Relaxed structures: NbMo5

Films of NbMo5 with (010) faces were cut to different thicknesses. Each has the bulk's composition, and bare surfaces. Indices refer to the conventional cell of the ordered crystal (C2/m). On the cubic axes of the simpler crystal in which Nb and Mo aren't told apart, (010) is of the type {110}. The in-plane lattice was held at the bulk's, and all atoms relaxed.

The (010) surface of NbMo5 (C2/m), 4.5 Å film, relaxed in r2SCAN:
12
Lattice="7.7617 0.0004 0 -0.0059 5.5 0 0 0 15.2318" pbc="T T F"
Nb 3.878 2.75 6.46
Mo 3.881 0 6.587
Mo 6.456 0.927 6.627
Mo 1.248 1.818 6.639
Mo 6.508 3.682 6.639
Mo 1.3 4.574 6.627
Mo 2.63 0.932 8.593
Mo 5.184 1.824 8.605
Mo -0.003 2.75 8.644
Mo 2.572 3.676 8.605
Mo 5.126 4.568 8.593
Nb 0 0 8.772

The (010) surface of NbMo5 (C2/m), 4.5 Å film, relaxed in PBEsol:
12
Lattice="7.7112 0.0028 0 -0.0041 5.4663 0 0 0 15.2318" pbc="T T F"
Nb 3.854 2.735 6.476
Mo 3.856 0.001 6.596
Mo 6.415 0.921 6.634
Mo 1.244 1.809 6.644
Mo 6.463 3.66 6.644
Mo 1.292 4.548 6.634
Mo 2.609 0.925 8.588
Mo 5.15 1.816 8.598
Mo -0.002 2.733 8.636
Mo 2.558 3.653 8.598
Mo 5.098 4.544 8.588
Nb 0 0 8.756

The (010) surface of NbMo5 (C2/m), 6.7 Å film, relaxed in r2SCAN:
18
Lattice="7.7617 0.0004 0 -0.0059 5.5 0 0 0 17.4636" pbc="T T F"
Nb 3.878 2.75 6.426
Mo 3.881 0 6.597
Mo 6.442 0.927 6.578
Mo 1.273 1.84 6.592
Mo 6.483 3.661 6.592
Mo 1.314 4.573 6.578
Nb 0 0 8.732
Mo 2.614 0.948 8.732
Mo 5.174 1.831 8.732
Mo -0.003 2.75 8.732
Mo 2.582 3.67 8.732
Mo 5.142 4.553 8.732
Mo 3.881 0 10.867
Mo 6.442 0.927 10.886
Mo 1.273 1.84 10.872
Mo 6.483 3.661 10.872
Mo 1.314 4.573 10.886
Nb 3.878 2.75 11.037

The (010) surface of NbMo5 (C2/m), 6.7 Å film, relaxed in PBEsol:
18
Lattice="7.7112 0.0028 0 -0.0041 5.4663 0 0 0 17.4636" pbc="T T F"
Nb 3.854 2.735 6.448
Mo 3.856 0.001 6.615
Mo 6.404 0.921 6.593
Mo 1.267 1.83 6.607
Mo 6.441 3.64 6.607
Mo 1.303 4.548 6.593
Nb 0 0 8.732
Mo 2.595 0.941 8.732
Mo 5.139 1.823 8.732
Mo -0.002 2.733 8.732
Mo 2.568 3.646 8.732
Mo 5.112 4.528 8.732
Mo 3.856 0.001 10.849
Mo 6.404 0.921 10.87
Mo 1.267 1.83 10.857
Mo 6.441 3.64 10.857
Mo 1.303 4.548 10.87
Nb 3.854 2.735 11.015

The (010) surface of NbMo5 (C2/m), 8.9 Å film, relaxed in r2SCAN:
24
Lattice="7.7617 0.0004 0 -0.0059 5.5 0 0 0 19.6954" pbc="T T F"
Nb 3.878 2.75 6.443
Mo 3.881 0 6.585
Mo 6.446 0.927 6.569
Mo 1.263 1.831 6.594
Mo 6.493 3.67 6.594
Mo 1.31 4.574 6.569
Nb 0 0 8.734
Mo 2.607 0.934 8.705
Mo 5.184 1.83 8.719
Mo -0.003 2.75 8.728
Mo 2.572 3.67 8.719
Mo 5.149 4.567 8.705
Mo 3.881 0 10.968
Mo 6.456 0.92 10.977
Mo 1.271 1.817 10.991
Nb 3.878 2.75 10.961
Mo 6.485 3.684 10.991
Mo 1.3 4.58 10.977
Mo 2.615 0.919 13.101
Mo 5.194 1.824 13.126
Mo -0.003 2.75 13.11
Mo 2.562 3.677 13.126
Mo 5.141 4.581 13.101
Nb 0 0 13.253

The (010) surface of NbMo5 (C2/m), 8.9 Å film, relaxed in PBEsol:
24
Lattice="7.7112 0.0028 0 -0.0041 5.4663 0 0 0 19.6954" pbc="T T F"
Nb 3.854 2.735 6.477
Mo 3.856 0.001 6.61
Mo 6.407 0.921 6.599
Mo 1.258 1.82 6.613
Mo 6.449 3.649 6.613
Mo 1.3 4.548 6.599
Nb 0 0 8.743
Mo 2.588 0.927 8.715
Mo 5.148 1.824 8.73
Mo -0.002 2.733 8.737
Mo 2.559 3.645 8.73
Mo 5.119 4.542 8.715
Mo 3.856 0.001 10.958
Mo 6.417 0.914 10.965
Mo 1.265 1.807 10.981
Nb 3.854 2.735 10.952
Mo 6.442 3.662 10.981
Mo 1.29 4.555 10.965
Mo 2.596 0.914 13.082
Mo 5.158 1.816 13.097
Mo -0.002 2.733 13.086
Mo 2.549 3.653 13.097
Mo 5.111 4.555 13.082
Nb 0 0 13.219
